Relaxed structures: W2AgCuAl8

One point defect at a time was put into W2AgCuAl8: Al vacancy (next to 1 Ag, 8 Al, 1 Cu and 2 W); W vacancy (next to 3 Ag and 9 Al); W vacancy (next to 9 Al and 3 Cu). The perfect cell has 36 atoms. Its lattice was held, and the atoms relaxed.

W2AgCuAl8 (P312), relaxed in PBEsol:
{"group": "P312", "cell": {"a": 4.963, "c": 8.519}, "sites": [["Ag", "1e", "2/3", "1/3", 0], ["Al", "1a", 0, 0, 0], ["Al", "1b", 0, 0, 0.5], ["Al", "6l", 0.0064, 0.3486, 0.2548], ["Cu", "1d", "1/3", "2/3", 0.5], ["W", "1c", "1/3", "2/3", 0], ["W", "1f", "2/3", "1/3", 0.5]]}

A neutral Al vacancy (next to 1 Ag, 8 Al, 1 Cu and 2 W) in W2AgCuAl8 (P312), 36-atom cell, relaxed in r2SCAN:
35
Lattice="-7.4404 4.2957 0 -7.4404 -4.2957 0 4.9603 0 8.5433" pbc="T T T"
Ag -4.946 -2.812 0.004
W -2.481 -1.407 0
W -12.427 -1.336 0.072
Al -5.829 -1.428 2.144
Al -8.296 -2.834 2.157
Al -10.813 -1.474 2.202
Al -3.314 -0.067 2.186
Al -13.176 0.022 2.188
Al -8.217 -0.036 2.169
Al -10.675 1.452 2.176
Al -5.822 1.545 2.2
Al -8.3 2.919 2.228
W -4.867 -2.801 4.211
Cu -7.399 -1.422 4.233
Cu -2.461 -1.446 4.262
Al -9.924 -0.12 4.317
Al -4.995 0.036 4.278
W -7.494 1.427 4.283
W -2.456 1.369 4.271
Cu -4.989 2.913 4.303
Al 0.144 0.226 4.397
Al -1.703 -0.165 6.331
Al -6.653 -0.127 6.344
Al -1.69 -2.898 6.371
Al -4.13 -1.453 6.363
Al 0.854 -1.526 6.371
Al 3.109 0.073 6.373
Al -4.089 1.547 6.362
Al -1.392 2.637 6.35
W -2.523 -1.505 8.535
Al -4.943 0.005 8.532
Al -0.008 0.089 8.48
Ag -2.448 1.406 8.525
Ag 2.353 1.457 8.492
Al -2.521 4.236 8.518

A neutral Al vacancy (next to 1 Ag, 8 Al, 1 Cu and 2 W) in W2AgCuAl8 (P312), 36-atom cell, relaxed in PBEsol:
35
Lattice="-7.4448 4.2983 0 -7.4448 -4.2983 0 4.9632 0 8.5191" pbc="T T T"
Ag -4.958 -2.825 0.008
W -12.418 -1.337 0.07
Al -8.287 -2.831 2.15
Al -5.817 -1.425 2.123
Al -10.821 -1.487 2.198
Al -3.307 -0.062 2.173
Al -13.182 0.022 2.186
Al -8.216 -0.035 2.161
Al -10.684 1.451 2.169
Al -5.842 1.553 2.185
Al -8.314 2.925 2.231
W -4.866 -2.79 4.197
Cu -7.384 -1.409 4.205
Cu -2.474 -1.448 4.248
Al -9.947 -0.14 4.325
Al -4.982 0.054 4.268
W -7.508 1.418 4.271
W -2.445 1.367 4.256
Cu -5.007 2.907 4.287
Al 0.167 0.268 4.429
Al -1.732 -0.18 6.308
Al -6.66 -0.134 6.322
Al -4.055 1.592 6.345
Al -1.323 2.569 6.326
Al -1.697 -2.897 6.353
Al 0.837 -1.57 6.357
Al -4.158 -1.472 6.361
Al 3.015 0.093 6.356
Al 0.008 0.12 8.42
W -2.517 -1.496 8.506
W 2.468 -1.412 8.516
Al -4.941 0.016 8.504
Ag -2.453 1.418 8.508
Ag 2.376 1.458 8.497
Al -2.529 4.222 8.476

A neutral W vacancy (next to 3 Ag and 9 Al) in W2AgCuAl8 (P312), 36-atom cell, relaxed in r2SCAN:
{"group": "R32", "cell": {"a": 8.591, "c": 25.63}, "sites": [["Ag", "9d", 0, 0.3003, 0], ["Al", "9d", 0, 0.639, 0], ["Al", "9e", 0, 0.6729, 0.5], ["Al", "18f", 0.0982, 0.2139, 0.2471], ["Al", "18f", 0.102, 0.8856, 0.9138], ["Al", "18f", 0.1051, 0.2171, 0.5828], ["Cu", "3b", 0, 0, 0.5], ["Cu", "6c", 0, 0, 0.1646], ["W", "6c", 0, 0, 0.3318], ["W", "9e", 0, 0.3319, 0.5]]}

A neutral W vacancy (next to 3 Ag and 9 Al) in W2AgCuAl8 (P312), 36-atom cell, relaxed in PBEsol:
{"group": "R32", "cell": {"a": 8.597, "c": 25.557}, "sites": [["Ag", "9d", 0, 0.3025, 0], ["Al", "9d", 0, 0.6398, 0], ["Al", "9e", 0, 0.6723, 0.5], ["Al", "18f", 0.0964, 0.2134, 0.2472], ["Al", "18f", 0.1032, 0.8873, 0.914], ["Al", "18f", 0.1038, 0.2168, 0.5828], ["Cu", "3b", 0, 0, 0.5], ["Cu", "6c", 0, 0, 0.1645], ["W", "6c", 0, 0, 0.3319], ["W", "9e", 0, 0.3314, 0.5]]}

A neutral W vacancy (next to 9 Al and 3 Cu) in W2AgCuAl8 (P312), 36-atom cell, relaxed in r2SCAN:
{"group": "R32", "cell": {"a": 8.591, "c": 25.63}, "sites": [["Ag", "3a", 0, 0, 0], ["Ag", "6c", 0, 0, 0.3352], ["Al", "9d", 0, 0.3318, 0], ["Al", "9e", 0, 0.3513, 0.5], ["Al", "18f", 0.1004, 0.8787, 0.9167], ["Al", "18f", 0.1067, 0.8829, 0.2484], ["Al", "18f", 0.1092, 0.8867, 0.5807], ["Cu", "9e", 0, 0.6622, 0.5], ["W", "6c", 0, 0, 0.1657], ["W", "9d", 0, 0.6655, 0]]}

A neutral W vacancy (next to 9 Al and 3 Cu) in W2AgCuAl8 (P312), 36-atom cell, relaxed in PBEsol:
{"group": "R32", "cell": {"a": 8.597, "c": 25.557}, "sites": [["Ag", "3a", 0, 0, 0], ["Ag", "6c", 0, 0, 0.3352], ["Al", "9d", 0, 0.3319, 0], ["Al", "9e", 0, 0.3513, 0.5], ["Al", "18f", 0.0984, 0.878, 0.9168], ["Al", "18f", 0.1053, 0.8825, 0.2484], ["Al", "18f", 0.1075, 0.8866, 0.5805], ["Cu", "9e", 0, 0.6607, 0.5], ["W", "6c", 0, 0, 0.1658], ["W", "9d", 0, 0.6653, 0]]}
